Crystal record: Cs2HAuBr6 (I4/mmm)

This crystal was built from Cs2HAuI6 (I4/mmm) by replacing I by Br.

VASP relaxed the cell in HSE06, with PBE PAW potentials (H, Br, Cs_sv, Au), a 520 eV cutoff, Gaussian smearing of 0.02 eV, 25% exact exchange screened at 0.2 1/Å, and energies, forces and stresses corrected to twice the k-points along each axis by r2SCAN's change. That geometry also served for r2SCAN+D3(BJ) (GPAW). A copy was also relaxed with r2SCAN (VASP) and the machine-learned potential PET-OMat-S.

Computing times, on virtual CPUs of a shared Intel Xeon server
Method | k-points | One run
HSE06 (VASP) | 2×2×2 | not given
r2SCAN (VASP) | 4×4×4 | not given
r2SCAN+D3(BJ) (GPAW) | 4×4×4 | 5.2 min on 4 CPUs
MS-PBEl (VASP) | 4×4×4 | not given
HSE12 (VASP) | 2×2×2 | not given
PET-OMat-S | n/a | under 1 s on 1 CPU
One run is the wall time to compute the 10-atom cell from scratch, at fixed geometry with those k-points, plus any analysis of its bands, orbitals and charges, which differs between methods. Semilocal runs correct the energies, forces and stresses of HSE06 (VASP) and HSE12 (VASP) for a coarse k-mesh, and a single run's time leaves them out.

The formation energy's elemental references include the Br2 molecule. The HSE06 k-mesh is coarse, which can put its gap about 0.05 eV off.

data_Cs2HAuBr6
_symmetry_space_group_name_H-M 'I4/mmm'
_symmetry_Int_Tables_number 139
_cell_length_a 8.147
_cell_length_b 8.147
_cell_length_c 10.618
_cell_angle_alpha 90
_cell_angle_beta 90
_cell_angle_gamma 90
loop_
_atom_site_label
_atom_site_fract_x
_atom_site_fract_y
_atom_site_fract_z
H1 0 0 0.5
Br1 0 0 0.3395
Br2 0.2117 0.2117 0
Cs1 0 0.5 0.25
Au1 0 0 0

Au has 4 Br at 2.44 Å.

Property | Method and value
Band gap (eV) | HSE06 gives 2.32, r2SCAN gives 1.45, r2SCAN+D3(BJ) gives 1.55
Formation energy (eV/atom) | HSE06 gives −1.017, r2SCAN gives −1.150, PET-OMat-S gives −1.043
Volume per atom (Å³) | HSE06 gives 35.24, r2SCAN gives 33.56, PET-OMat-S gives 36.24
Harmonic-mean electron mass (m_e) | HSE06 gives 1.129, r2SCAN gives 0.997

In HSE06 the valence edge is mainly Br p; the conduction edge is mainly Br p and Au d.

At 0 K, PET-OMat-S finds almost no stiffness against one strain.